Crystal record: Fe4BiAs (Imma)

This crystal was modelled from Fe2As (P4/nmm) by replacing 50% of the As by Sb in an ordered pattern, then replacing Sb by Bi.

Our DFT code relaxed the cell in r2SCAN, with our DFT code's soft PAW datasets, plane waves to 500 eV, Gaussian smearing of 0.1 eV. A copy was also relaxed with the hybrid HSE06 (our DFT code) and PBEsol (our DFT code).

Computing times, on virtual CPUs of a shared AMD EPYC server
Method | k-points | One run
r2SCAN (our DFT code) | 6×6×6 | 2.3 min on 2 CPUs
PBEsol (our DFT code) | 6×6×6 | 2.4 min on 1 CPU
r2SCAN (our DFT code, second run) | 6×6×6 | 77 s on 2 CPUs
HSE06 (our DFT code) | 6×6×6 | 1.7 min on 16 CPUs
PBEsol+DMFT (w2dynamics) | 6×6×6 | not given
One run is the wall time to compute the 12-atom cell from scratch, at fixed geometry with those k-points, plus any analysis of its bands, orbitals and charges, which differs between methods. DMFT's k-points and times are for primitive cells, which can have fewer atoms, and one run covers its bands and all the iterations of its loop.

r2SCAN tends to overstate a metal's moments. HSE06 tends to make a metal's bands too wide and its moments too large, so a GGA is often nearer to measurement. Bulk Fe4BiAs was computed with parallel spins. At its relaxed geometry under PBEsol, the lower of two antiparallel starts ends within 15 meV per magnetic atom, so the true order is left open.

The crystal is orthorhombic (Imma). Its primitive cell in POSCAR format:
Fe4BiAs
1.0
-3.9658 3.9658 0
-3.9719 -3.9719 0
3.9688 0.0031 6.1295
Fe As Bi
8 2 2
Direct
0 0.9996 0
0.5 0.5004 0
0 0.5004 0
0.5 0.9996 0
0.8745 0.8745 0.2489
0.3635 0.3635 0.227
0.6365 0.1365 0.773
0.1255 0.6255 0.7511
0.1186 0.1186 0.7372
0.8814 0.3814 0.2628
0.5895 0.5895 0.679
0.4105 0.9105 0.321

At 0 K, r2SCAN finds no imaginary vibration at the zone centre. In r2SCAN it is unstable against its elements.

Method | Formation energy (eV/atom) | Spin moment per atom (μB) | Volume per atom (Å³) | Bulk modulus (GPa)
r2SCAN | 0.159 | 1.82 | 16.09 | n/a
HSE06 | 0.085 | 2.01 | 16.62 | n/a
PBEsol | 0.167 | 1.57 | 14.99 | 82

It has no band gap in r2SCAN, and the states at the Fermi level are mainly Fe d. It has none in HSE06 either. The machine-learned potential PET-OMat-S disagrees on the bulk modulus, giving 50 GPa. VdW-DF2 in the program VASP disagrees on the volume per atom, giving 18.01 Å³. Dynamical mean-field theory (PBEsol+DMFT in w2dynamics; U = 6.6 eV and J = 0.82 eV on Fe d; a static U of 2 eV on As p) describes the paramagnet at 600 K. Such results depend on U and J, and some true Mott insulators stay metals. The paramagnet is a bad metal, in which d electrons of Fe scatter too strongly to form quasiparticles, so it has no mass enhancement. It has unscreened d moments of up to 2.5 μB.